Relaxed structures: CsVOBrCl3

Biaxial strain was applied to CsVOBrCl3 in the (100) plane. Positive strain is tensile. Indices refer to the conventional cell of the ordered crystal (P1). The atoms and the rest of the lattice relaxed, so that the only stress is the imposed one.

CsVOBrCl3 (P1), relaxed in OFR2 (VASP):
7
Lattice="6.1311 0.0346 -0.0022 3.923 -0.7563 -4.7074 -2.1745 6.5491 -0.0374" pbc="T T T"
Br 5.806 1.811 -3.174
Cl 4.758 4.839 -3.135
V 4.108 2.998 -1.957
Cl 2.109 3.987 -1.768
Cl 3.05 1.006 -1.712
O 4.778 3.227 -0.539
Cs 3.902 6.527 -0.044

CsVOBrCl3 (P1), relaxed in LDA (CP2K):
7
Lattice="5.9305 0.0305 -0.014 3.8042 -0.7326 -4.5728 -2.1065 6.4064 -0.0448" pbc="T T T"
Br 5.687 1.782 -3.115
Cl 4.611 4.773 -3.076
V 3.97 2.932 -1.913
Cl 2.933 0.944 -1.682
Cl 1.987 3.899 -1.706
O 4.63 3.156 -0.503
Cs 3.774 6.381 -0.066

CsVOBrCl3 (P1), -2% biaxial strain in the (100) plane, relaxed in r2SCAN (our DFT code):
7
Lattice="6.1703 0.0153 0.0756 3.8894 -0.8168 -4.9188 -2.2088 6.5346 0.0033" pbc="T T T"
Cs 7.802 5.671 -4.826
Br 5.791 1.772 -3.234
Cl 4.735 4.812 -3.156
V 4.102 2.955 -1.977
Cl 2.093 3.945 -1.772
Cl 3.048 0.951 -1.739
O 4.779 3.171 -0.582

CsVOBrCl3 (P1), -2% biaxial strain in the (100) plane, relaxed in PBEsol (our DFT code):
7
Lattice="6.1411 0.0011 0.0471 3.8952 -0.8188 -4.8793 -2.2134 6.4141 0.025" pbc="T T T"
Cs 7.771 5.536 -4.794
Br 5.785 1.717 -3.202
Cl 4.707 4.728 -3.146
V 4.084 2.884 -1.969
Cl 3.035 0.893 -1.752
Cl 2.086 3.866 -1.759
O 4.755 3.102 -0.564

CsVOBrCl3 (P1), -2% biaxial strain in the (100) plane, relaxed in OFR2 (VASP):
7
Lattice="6.0083 0.033 0.0501 3.8037 -0.7724 -4.8 -2.1316 6.4157 -0.0135" pbc="T T T"
Cs 7.631 5.62 -4.761
Br 5.693 1.756 -3.204
Cl 4.639 4.769 -3.122
V 4.007 2.921 -1.952
Cl 2.961 0.926 -1.722
Cl 2.013 3.907 -1.743
O 4.693 3.14 -0.537

CsVOBrCl3 (P1), -2% biaxial strain in the (100) plane, relaxed in LDA (CP2K):
7
Lattice="5.8128 0.0287 0.0386 3.6886 -0.7526 -4.6784 -2.0658 6.277 -0.0164" pbc="T T T"
Br 5.575 1.731 -3.154
Cl 4.493 4.705 -3.06
V 3.873 2.856 -1.91
Cl 2.852 0.864 -1.705
Cl 1.895 3.82 -1.679
O 4.546 3.062 -0.503
Cs 3.702 6.25 0.022

CsVOBrCl3 (P1), -1% biaxial strain in the (100) plane, relaxed in r2SCAN (our DFT code):
7
Lattice="6.2332 0.0156 0.0512 3.9493 -0.8087 -4.8696 -2.2314 6.6013 -0.0092" pbc="T T T"
Cs 7.898 5.747 -4.816
Br 5.851 1.801 -3.219
Cl 4.795 4.847 -3.157
V 4.153 2.992 -1.978
Cl 2.141 3.984 -1.784
Cl 3.094 0.989 -1.735
O 4.819 3.215 -0.579

CsVOBrCl3 (P1), -1% biaxial strain in the (100) plane, relaxed in PBEsol (our DFT code):
7
Lattice="6.2038 0.0011 0.0125 3.9624 -0.8042 -4.831 -2.236 6.4796 0.0073" pbc="T T T"
Cs 7.873 5.616 -4.8
Br 5.846 1.748 -3.194
Cl 4.769 4.765 -3.158
V 4.137 2.923 -1.979
Cl 3.086 0.932 -1.751
Cl 2.137 3.906 -1.78
O 4.802 3.149 -0.573

CsVOBrCl3 (P1), -1% biaxial strain in the (100) plane, relaxed in OFR2 (VASP):
7
Lattice="6.0697 0.0335 0.0289 3.8596 -0.7643 -4.7529 -2.1534 6.4812 -0.0271" pbc="T T T"
Br 5.748 1.781 -3.185
Cl 4.696 4.803 -3.128
V 4.056 2.959 -1.953
Cl 2.058 3.946 -1.752
Cl 3.005 0.966 -1.712
O 4.733 3.183 -0.537
Cs 3.864 6.459 0.001

CsVOBrCl3 (P1), -1% biaxial strain in the (100) plane, relaxed in LDA (CP2K):
7
Lattice="5.8722 0.0292 0.0118 3.7473 -0.7427 -4.624 -2.0869 6.3411 -0.0303" pbc="T T T"
Br 5.631 1.755 -3.133
Cl 4.554 4.74 -3.066
V 3.922 2.893 -1.911
Cl 2.891 0.904 -1.695
Cl 1.941 3.86 -1.693
O 4.587 3.107 -0.501
Cs 3.738 6.315 -0.023

CsVOBrCl3 (P1), +1% biaxial strain in the (100) plane, relaxed in r2SCAN (our DFT code):
7
Lattice="6.357 0.0138 -0.0015 4.072 -0.795 -4.7949 -2.2787 6.7323 -0.0315" pbc="T T T"
Cs 8.09 5.885 -4.82
Br 5.96 1.856 -3.203
Cl 4.91 4.914 -3.176
V 4.253 3.064 -1.989
Cl 2.238 4.058 -1.816
Cl 3.187 1.063 -1.728
O 4.911 3.299 -0.59

CsVOBrCl3 (P1), +1% biaxial strain in the (100) plane, relaxed in PBEsol (our DFT code):
7
Lattice="6.3273 -0.0009 -0.0352 4.0803 -0.7943 -4.7634 -2.2832 6.6081 -0.0116" pbc="T T T"
Cs 8.059 5.75 -4.8
Br 5.953 1.807 -3.188
Cl 4.873 4.833 -3.17
V 4.237 2.992 -1.989
Cl 2.23 3.971 -1.802
Cl 3.184 1 -1.748
O 4.895 3.227 -0.582

CsVOBrCl3 (P1), +1% biaxial strain in the (100) plane, relaxed in OFR2 (VASP):
7
Lattice="6.1904 0.0323 -0.0265 3.9818 -0.7528 -4.6699 -2.1989 6.6098 -0.0448" pbc="T T T"
Br 5.859 1.835 -3.164
Cl 4.812 4.869 -3.14
V 4.155 3.029 -1.961
Cl 2.154 4.019 -1.778
Cl 3.093 1.038 -1.707
O 4.822 3.263 -0.542
Cs 3.933 6.583 -0.077

CsVOBrCl3 (P1), +1% biaxial strain in the (100) plane, relaxed in LDA (CP2K):
7
Lattice="5.9892 0.0281 -0.0394 3.8632 -0.7264 -4.5278 -2.1309 6.467 -0.0559" pbc="T T T"
Br 5.74 1.805 -3.102
Cl 4.663 4.8 -3.087
V 4.018 2.965 -1.917
Cl 2.977 0.978 -1.671
Cl 2.031 3.931 -1.715
O 4.674 3.199 -0.507
Cs 3.804 6.437 -0.103

CsVOBrCl3 (P1), +2% biaxial strain in the (100) plane, relaxed in r2SCAN (our DFT code):
7
Lattice="6.4203 0.0147 -0.0328 4.138 -0.7869 -4.7596 -2.3013 6.7989 -0.0416" pbc="T T T"
Cs 8.19 5.959 -4.827
Br 6.019 1.89 -3.202
Cl 4.967 4.95 -3.189
V 4.307 3.103 -1.998
Cl 2.29 4.095 -1.831
Cl 3.24 1.1 -1.729
O 4.962 3.343 -0.598

CsVOBrCl3 (P1), +2% biaxial strain in the (100) plane, relaxed in PBEsol (our DFT code):
7
Lattice="6.3906 -0.0002 -0.0731 4.1507 -0.785 -4.737 -2.3058 6.6735 -0.0212" pbc="T T T"
Cs 8.162 5.822 -4.822
Br 6.011 1.842 -3.199
Cl 4.93 4.871 -3.189
V 4.294 3.031 -2.006
Cl 3.241 1.037 -1.753
Cl 2.283 4.006 -1.82
O 4.951 3.271 -0.6

CsVOBrCl3 (P1), +2% biaxial strain in the (100) plane, relaxed in OFR2 (VASP):
7
Lattice="6.2522 0.0335 -0.0563 4.0454 -0.7422 -4.6273 -2.2208 6.6753 -0.0585" pbc="T T T"
Br 5.915 1.865 -3.158
Cl 4.869 4.901 -3.156
V 4.207 3.069 -1.968
Cl 2.204 4.058 -1.79
Cl 3.143 1.078 -1.7
O 4.871 3.312 -0.55
Cs 3.969 6.648 -0.122

CsVOBrCl3 (P1), +2% biaxial strain in the (100) plane, relaxed in LDA (CP2K):
7
Lattice="6.049 0.0293 -0.0667 3.9234 -0.7176 -4.4825 -2.1521 6.5312 -0.0678" pbc="T T T"
Br 5.793 1.832 -3.094
Cl 4.718 4.833 -3.099
V 4.068 3.003 -1.921
Cl 3.023 1.016 -1.658
Cl 2.079 3.967 -1.724
O 4.723 3.245 -0.513
Cs 3.836 6.502 -0.144

CsVOBrCl3 (P1), +2% biaxial strain in the (100) plane, other dimensions held, relaxed in r2SCAN (our DFT code):
7
Lattice="6.4219 0.0161 0.0257 4.0906 -0.8176 -4.8322 -2.2991 6.8014 -0.0211" pbc="T T T"
Cs 8.158 5.933 -4.82
Br 5.992 1.875 -3.198
Cl 4.949 4.941 -3.169
V 4.287 3.091 -1.984
Cl 2.273 4.089 -1.817
Cl 3.219 1.089 -1.722
O 4.944 3.326 -0.584

CsVOBrCl3 (P1), +2% biaxial strain in the (100) plane, other dimensions held, relaxed in PBEsol (our DFT code):
7
Lattice="6.3918 0.0012 -0.0042 4.0956 -0.8183 -4.7961 -2.3037 6.6759 -0.0003" pbc="T T T"
Cs 8.123 5.794 -4.789
Br 5.98 1.822 -3.179
Cl 4.909 4.857 -3.164
V 4.27 3.019 -1.979
Cl 2.263 4.002 -1.796
Cl 3.214 1.026 -1.733
O 4.929 3.255 -0.574

CsVOBrCl3 (P1), +2% biaxial strain in the (100) plane, other dimensions held, relaxed in OFR2 (VASP):
7
Lattice="6.2535 0.0346 0.0009 3.9991 -0.774 -4.7119 -2.2187 6.6776 -0.0365" pbc="T T T"
Br 5.889 1.853 -3.162
Cl 4.847 4.895 -3.14
V 4.187 3.057 -1.958
Cl 2.186 4.048 -1.782
Cl 3.128 1.063 -1.701
O 4.853 3.293 -0.54
Cs 3.982 6.653 -0.04

CsVOBrCl3 (P1), +2% biaxial strain in the (100) plane, other dimensions held, relaxed in LDA (CP2K):
7
Lattice="6.0502 0.0302 -0.0117 3.8789 -0.7478 -4.5737 -2.1501 6.5334 -0.0475" pbc="T T T"
Br 5.771 1.825 -3.104
Cl 4.694 4.832 -3.083
V 4.049 2.992 -1.915
Cl 3.011 0.999 -1.671
Cl 2.061 3.957 -1.721
O 4.703 3.225 -0.506
Cs 3.85 6.503 -0.064
